Relaxed structures: CsK2CoO2

In CsK2CoO2, one Cs atom in 5 was replaced by Rb or Ba. All runs used one cell of 30 atoms, in which the atoms and the lattice relaxed.

CsK2CoO2 (I4/mmm), spin-polarized, relaxed in r2SCAN:
{"group": "I4/mmm", "cell": {"a": 5.263, "c": 9.734}, "sites": [["Co", "2b", 0, 0, 0.5], ["Cs", "2a", 0, 0, 0], ["K", "4d", 0, 0.5, 0.25], ["O", "4e", 0, 0, 0.3211]]}

CsK2CoO2 (I4/mmm), spin-polarized, relaxed in PBEsol:
{"group": "I4/mmm", "cell": {"a": 5.236, "c": 9.605}, "sites": [["Co", "2b", 0, 0, 0.5], ["Cs", "2a", 0, 0, 0], ["K", "4d", 0, 0.5, 0.25], ["O", "4e", 0, 0, 0.3198]]}

CsK2CoO2 (I4/mmm), spin-polarized, relaxed in r2SCAN+rVV10:
{"group": "I4/mmm", "cell": {"a": 5.218, "c": 9.669}, "sites": [["Co", "2b", 0, 0, 0.5], ["Cs", "2a", 0, 0, 0], ["K", "4d", 0, 0.5, 0.25], ["O", "4e", 0, 0, 0.3202]]}

Rb substituting for Cs in CsK2CoO2 (I4/mmm), 1 in 5, spin-polarized, relaxed in r2SCAN:
{"group": "I4/m", "cell": {"a": 11.777, "c": 9.66}, "sites": [["Co", "2b", 0, 0, 0.5], ["Co", "8h", 0.0997, 0.2987, 0], ["Cs", "8h", 0.099, 0.2989, 0.5], ["K", "4d", 0, 0.5, 0.25], ["K", "16i", 0.0997, 0.8007, 0.2477], ["O", "4e", 0, 0, 0.3194], ["O", "16i", 0.1005, 0.3006, 0.18], ["Rb", "2a", 0, 0, 0]]}

Rb substituting for Cs in CsK2CoO2 (I4/mmm), 1 in 5, spin-polarized, relaxed in PBEsol:
{"group": "I4/m", "cell": {"a": 11.714, "c": 9.544}, "sites": [["Co", "2b", 0, 0, 0.5], ["Co", "8h", 0.0999, 0.701, 0], ["Cs", "8h", 0.0992, 0.7012, 0.5], ["K", "4d", 0, 0.5, 0.25], ["K", "16i", 0.0997, 0.1994, 0.248], ["O", "4e", 0, 0, 0.3184], ["O", "16i", 0.1004, 0.6995, 0.1811], ["Rb", "2a", 0, 0, 0]]}

Rb substituting for Cs in CsK2CoO2 (I4/mmm), 1 in 5, spin-polarized, relaxed in r2SCAN+rVV10:
{"group": "I4/m", "cell": {"a": 11.675, "c": 9.601}, "sites": [["Co", "2b", 0, 0, 0.5], ["Co", "8h", 0.0998, 0.2987, 0], ["Cs", "8h", 0.0989, 0.2988, 0.5], ["K", "4d", 0, 0.5, 0.25], ["K", "16i", 0.0997, 0.8007, 0.2477], ["O", "4e", 0, 0, 0.3186], ["O", "16i", 0.1005, 0.3006, 0.1808], ["Rb", "2a", 0, 0, 0]]}

Ba substituting for Cs in CsK2CoO2 (I4/mmm), 1 in 5, spin-polarized, relaxed in r2SCAN:
{"group": "I4", "cell": {"a": 11.791, "c": 9.659}, "sites": [["Ba", "2a", 0, 0, 0.0362], ["Co", "2a", 0, 0, 0.4763], ["Co", "8c", 0.0942, 0.2895, 0.0046], ["Cs", "8c", 0.1039, 0.3063, 0.4994], ["K", "4b", 0, 0.5, 0.2515], ["K", "8c", 0.1001, 0.804, 0.7429], ["K", "8c", 0.1055, 0.7908, 0.2619], ["O", "2a", 0, 0, 0.2915], ["O", "2a", 0, 0, 0.6558], ["O", "8c", 0.0928, 0.2956, 0.8235], ["O", "8c", 0.0972, 0.2962, 0.1855]]}

Ba substituting for Cs in CsK2CoO2 (I4/mmm), 1 in 5, spin-polarized, relaxed in PBEsol:
{"group": "I4", "cell": {"a": 11.689, "c": 9.536}, "sites": [["Ba", "2a", 0, 0, 0.9644], ["Co", "2a", 0, 0, 0.5248], ["Co", "8c", 0.0941, 0.7112, 0.9952], ["Cs", "8c", 0.1072, 0.692, 0.5], ["K", "4b", 0, 0.5, 0.2483], ["K", "8c", 0.0993, 0.1956, 0.2587], ["K", "8c", 0.104, 0.2075, 0.735], ["O", "2a", 0, 0, 0.3439], ["O", "2a", 0, 0, 0.7132], ["O", "8c", 0.0928, 0.7047, 0.1768], ["O", "8c", 0.098, 0.704, 0.8138]]}

Ba substituting for Cs in CsK2CoO2 (I4/mmm), 1 in 5, spin-polarized, relaxed in r2SCAN+rVV10:
{"group": "I4", "cell": {"a": 11.711, "c": 9.555}, "sites": [["Ba", "2a", 0, 0, 0.9691], ["Co", "2a", 0, 0, 0.5212], ["Co", "8c", 0.0944, 0.7098, 0.9957], ["Cs", "8c", 0.1035, 0.6933, 0.4995], ["K", "4b", 0, 0.5, 0.2482], ["K", "8c", 0.1008, 0.1968, 0.2571], ["K", "8c", 0.105, 0.2082, 0.7377], ["O", "2a", 0, 0, 0.3396], ["O", "2a", 0, 0, 0.7074], ["O", "8c", 0.0929, 0.7041, 0.1785], ["O", "8c", 0.0972, 0.7037, 0.8133]]}
